Computed properties of ErScP2O8 (I-4m2)

This crystal was derived from ScPO4 (I41/amd) by replacing 50% of the Sc by Er in an ordered pattern.

The geometry is from PBEsol (VASP, 520 eV cutoff) under symmetry constraints. Values from the machine-learned potential MACE-MPA-0 follow a separate relaxation.

Computing times, on virtual CPUs of a shared Intel Xeon server
Method | k-points | One run
PBEsol (VASP) | 6×6×6 | 11 min on 16 CPUs
r2SCAN+rVV10 (VASP) | 6×6×6 | 61 min on 2 CPUs
MACE-MPA-0 | n/a | under 1 s on 1 CPU
One run is the wall time to compute the 12-atom cell from scratch, at fixed geometry with those k-points, plus any analysis of its bands, orbitals and charges, which differs between methods.

PBEsol often misses the gap of magnetic compounds like this one. The formation energy's elemental references include orthorhombic P. PBEsol: Without U the 4f levels lie too near the Fermi level. The spins were started parallel, and another order may lie lower.

The crystal is tetragonal (I-4m2). Its primitive cell in extended XYZ format, in Å:
12
Lattice="-3.3738 3.3738 2.9381 3.3738 -3.3738 2.9381 3.3738 3.3738 -2.9381" pbc="T T T"
O 0 1.223 1.984
O 2.196 0 0.47
O 4.551 0 0.47
O 3.374 2.151 -0.954
O 1.223 0 3.892
O 3.374 -1.177 2.468
O 3.374 1.177 2.468
O 2.151 3.374 0.954
P 3.374 0 1.469
P 0 0 2.938
Er 0 0 0
Sc 0 3.374 1.469

Er has 8 O at 2.25 to 2.33 Å; Sc has 8 O at 2.21 to 2.27 Å; P has 4 O at 1.54 to 1.55 Å.

At 0 K, MACE-MPA-0 finds no imaginary vibration at the zone centre.

Method | Formation energy (eV/atom) | Spin moment per atom (μB) | Volume per atom (Å³) | Bulk modulus (GPa)
PBEsol | −2.988 | 0.25 | 11.15 | n/a
MACE-MPA-0 | −3.142 | n/a | 11.50 | 140

It has no band gap in PBEsol.